C28H14F2N4 (P-1)

C28H14F2N4 was modelled from C28H14Cl2N4 (P-1) by replacing Cl by F.

How was it computed?
r2SCAN+D3(BJ): meta-GGA DFT (our DFT code), gave the structure
HSE06+D3(BJ): hybrid DFT (our DFT code), at the r2SCAN+D3(BJ) geometry

Computing times, on virtual CPUs of a shared AMD EPYC server
Method | k-points | One run
r2SCAN+D3(BJ) (our DFT code) | 3×3×3 | 2.5 min on 1 CPU
r2SCAN+D3(BJ) (VASP) | 3×3×3 | not given
r2SCAN-L (VASP) | 3×3×3 | not given
HSE06+D3(BJ) (our DFT code) | 2×2×2 | 72 s on 2 CPUs
One run is the wall time to compute the 48-atom cell from scratch, at fixed geometry with those k-points, plus any analysis of its bands, orbitals and charges, which differs between methods.

The formation energy's elemental references include diamond-cubic C.

What does the calculation predict?
Band gap (eV): r2SCAN+D3(BJ) gives 0.26, HSE06+D3(BJ) gives 0.45
Formation energy (eV/atom): r2SCAN+D3(BJ) gives −0.045
Volume per atom (Å³): r2SCAN+D3(BJ) gives 10.52

The r2SCAN+D3(BJ) gap is so narrow that the bands may be crossed or inverted.

What is known of its stability?
At 0 K, rVV10 in our DFT code finds almost no stiffness against one strain.

Where are the atoms?
data_C28H14F2N4
_symmetry_space_group_name_H-M 'P-1'
_symmetry_Int_Tables_number 2
_cell_length_a 7.084
_cell_length_b 7.956
_cell_length_c 9.856
_cell_angle_alpha 69.21
_cell_angle_beta 76.58
_cell_angle_gamma 85.43
loop_
_atom_site_label
_atom_site_fract_x
_atom_site_fract_y
_atom_site_fract_z
H1 0.346 0.8396 0.0115
H2 0.753 0.4405 0.0095
H3 0.0775 0.2754 0.0997
H4 0.8804 0.0459 0.3172
H5 0.7914 0.0867 0.5584
H6 0.2624 0.8863 0.2498
H7 0.3824 0.195 0.5392
C1 0.2619 0.7384 0.1074
C2 0.2066 0.5832 0.0951
C3 0.0961 0.4512 0.2192
C4 0.0364 0.2935 0.2065
C5 0.9279 0.1657 0.3281
C6 0.1221 0.8108 0.5344
C7 0.0622 0.6593 0.515
C8 0.047 0.476 0.3596
C9 0.109 0.6352 0.3715
C10 0.2135 0.7643 0.2439
C11 0.4324 0.3273 0.5224
C12 0.4101 0.3847 0.6389
C13 0.5237 0.4411 0.3765
C14 0.5002 0.2409 0.2645
N1 0.5522 0.399 0.255
N2 0.4616 0.1029 0.2605
F1 0.3212 0.2818 0.774